Relaxed structures: Rb2CrCl4

In Rb2CrCl4, every Cl atom was replaced by F or Br. Each began in the structure of Rb2CrCl4, and the atoms and the lattice relaxed within its symmetry.

Rb2CrCl4 (I4/mmm), spin-polarized, relaxed in r2SCAN+rVV10:
{"group": "I4/mmm", "cell": {"a": 4.984, "c": 15.8}, "sites": [["Cl", "4c", 0, 0.5, 0], ["Cl", "4e", 0, 0, 0.1545], ["Cr", "2a", 0, 0, 0], ["Rb", "4e", 0, 0, 0.3596]]}

Rb2CrCl4 (I4/mmm), spin-polarized, relaxed in HISS:
{"group": "I4/mmm", "cell": {"a": 5.149, "c": 15.728}, "sites": [["Cl", "4c", 0, 0.5, 0], ["Cl", "4e", 0, 0, 0.1531], ["Cr", "2a", 0, 0, 0], ["Rb", "4e", 0, 0, 0.3619]]}

Rb2CrCl4 (I4/mmm), spin-polarized, relaxed in HSE06:
{"group": "I4/mmm", "cell": {"a": 5.164, "c": 15.807}, "sites": [["Cl", "4c", 0, 0.5, 0], ["Cl", "4e", 0, 0, 0.1523], ["Cr", "2a", 0, 0, 0], ["Rb", "4e", 0, 0, 0.3619]]}

Rb2CrF4 (I4/mmm), spin-polarized, unstable to distortion according to a learned potential, relaxed in PBEsol:
{"group": "I4/mmm", "cell": {"a": 4.228, "c": 13.482}, "sites": [["Cr", "2a", 0, 0, 0], ["F", "4c", 0, 0.5, 0], ["F", "4e", 0, 0, 0.1495], ["Rb", "4e", 0, 0, 0.356]]}

Rb2CrF4 (I4/mmm), spin-polarized, unstable to distortion according to a learned potential, relaxed in r2SCAN+rVV10:
{"group": "I4/mmm", "cell": {"a": 4.256, "c": 13.329}, "sites": [["Cr", "2a", 0, 0, 0], ["F", "4c", 0, 0.5, 0], ["F", "4e", 0, 0, 0.1494], ["Rb", "4e", 0, 0, 0.3563]]}

Rb2CrF4 (I4/mmm), spin-polarized, unstable to distortion according to a learned potential, relaxed in HSE06:
{"group": "I4/mmm", "cell": {"a": 4.36, "c": 13.415}, "sites": [["Cr", "2a", 0, 0, 0], ["F", "4c", 0, 0.5, 0], ["F", "4e", 0, 0, 0.1477], ["Rb", "4e", 0, 0, 0.3575]]}

Rb2CrBr4 (I4/mmm), spin-polarized, relaxed in PBEsol:
{"group": "I4/mmm", "cell": {"a": 5.24, "c": 16.537}, "sites": [["Br", "4c", 0, 0.5, 0], ["Br", "4e", 0, 0, 0.1549], ["Cr", "2a", 0, 0, 0], ["Rb", "4e", 0, 0, 0.361]]}

Rb2CrBr4 (I4/mmm), spin-polarized, relaxed in r2SCAN+rVV10:
{"group": "I4/mmm", "cell": {"a": 5.27, "c": 16.575}, "sites": [["Br", "4c", 0, 0.5, 0], ["Br", "4e", 0, 0, 0.1567], ["Cr", "2a", 0, 0, 0], ["Rb", "4e", 0, 0, 0.3608]]}

Rb2CrBr4 (I4/mmm), spin-polarized, relaxed in HISS:
{"group": "I4/mmm", "cell": {"a": 5.449, "c": 16.518}, "sites": [["Br", "4c", 0, 0.5, 0], ["Br", "4e", 0, 0, 0.155], ["Cr", "2a", 0, 0, 0], ["Rb", "4e", 0, 0, 0.3633]]}

Rb2CrBr4 (I4/mmm), spin-polarized, relaxed in HSE06:
{"group": "I4/mmm", "cell": {"a": 5.461, "c": 16.607}, "sites": [["Br", "4c", 0, 0.5, 0], ["Br", "4e", 0, 0, 0.1542], ["Cr", "2a", 0, 0, 0], ["Rb", "4e", 0, 0, 0.3634]]}

Rb2CrBr4 (I4/mmm), held on the lattice of Rb2CrCl4, spin-polarized, relaxed in r2SCAN:
{"group": "I4/mmm", "cell": {"a": 5.036, "c": 15.922}, "sites": [["Br", "4c", 0, 0.5, 0], ["Br", "4e", 0, 0, 0.1618], ["Cr", "2a", 0, 0, 0], ["Rb", "4e", 0, 0, 0.3595]]}

Rb2CrBr4 (I4/mmm), held on the lattice of Rb2CrCl4, spin-polarized, relaxed in PBEsol:
{"group": "I4/mmm", "cell": {"a": 4.951, "c": 15.782}, "sites": [["Br", "4c", 0, 0.5, 0], ["Br", "4e", 0, 0, 0.1613], ["Cr", "2a", 0, 0, 0], ["Rb", "4e", 0, 0, 0.3591]]}

Rb2CrBr4 (I4/mmm), held on the lattice of Rb2CrCl4, spin-polarized, relaxed in r2SCAN+rVV10:
{"group": "I4/mmm", "cell": {"a": 4.984, "c": 15.801}, "sites": [["Br", "4c", 0, 0.5, 0], ["Br", "4e", 0, 0, 0.1627], ["Cr", "2a", 0, 0, 0], ["Rb", "4e", 0, 0, 0.3597]]}

Rb2CrBr4 (I4/mmm), held on the lattice of Rb2CrCl4, spin-polarized, relaxed in HSE06:
{"group": "I4/mmm", "cell": {"a": 5.164, "c": 15.807}, "sites": [["Br", "4c", 0, 0.5, 0], ["Br", "4e", 0, 0, 0.1602], ["Cr", "2a", 0, 0, 0], ["Rb", "4e", 0, 0, 0.3612]]}
